MgCd2Cu2HgO6 (Cm)

MgCd2Cu2HgO6 was derived from MgCd2Zn3O6 (Cm; itself made from ZnO by substitution) by replacing 33.3% of the Zn by Hg in an ordered pattern, then replacing Zn by Cu.

VASP relaxed the cell in PBEsol, with PBE PAW potentials (O, Mg, Cu, Cd, Hg), a 520 eV cutoff, Gaussian smearing of 0.1 eV. That geometry also served for r2SCAN (GPAW). A copy was also relaxed with the machine-learned potential SevenNet-l3i5.

Computing times, on virtual CPUs of a shared server
Method | k-points | One run
PBEsol (VASP) | 10×10×4 | not given
r2SCAN (GPAW) | 10×10×4 | 77 min on 8 CPUs
SevenNet-l3i5 | n/a | 1.3 s on 1 CPU
One run is the wall time to compute the 12-atom cell from scratch, at fixed geometry with those k-points, plus any analysis of its bands, orbitals and charges, which differs between methods.

PBEsol often misses the gap of magnetic compounds like this one. The spins were started parallel, and another order may lie lower.

Property | Method and value
Formation energy (eV/atom) | PBEsol gives −0.930, SevenNet-l3i5 gives −0.892
Spin moment per atom (μB) | PBEsol gives 0.15, r2SCAN gives 0.17
Volume per atom (Å³) | PBEsol gives 13.68, SevenNet-l3i5 gives 14.46
Bulk modulus (GPa) | SevenNet-l3i5 gives 94

It has no band gap in PBEsol, and the states at the Fermi level are mainly Cu d and O p.

At 0 K, SevenNet-l3i5 finds no imaginary vibration in a supercell of 24 atoms.

The crystal is monoclinic (Cm). Its primitive cell in POSCAR format:
MgCd2Cu2HgO6
1.0
0 -3.4736 0
-1.5716 1.7368 -6.1722
7.6511 0 -0.0315
O Mg Hg Cu Cd
6 1 1 2 2
Direct
0.4027 0.8054 0.9185
0.6787 0.3574 0.9575
0.0674 0.1347 0.2955
0.3657 0.7314 0.3888
0.7209 0.4419 0.545
0.0331 0.0662 0.6542
0.6101 0.2201 0.6948
0.2818 0.5636 0.0881
0.9453 0.8905 0.406
0.2185 0.437 0.432
0.5567 0.1134 0.1159
0.8798 0.7597 0.743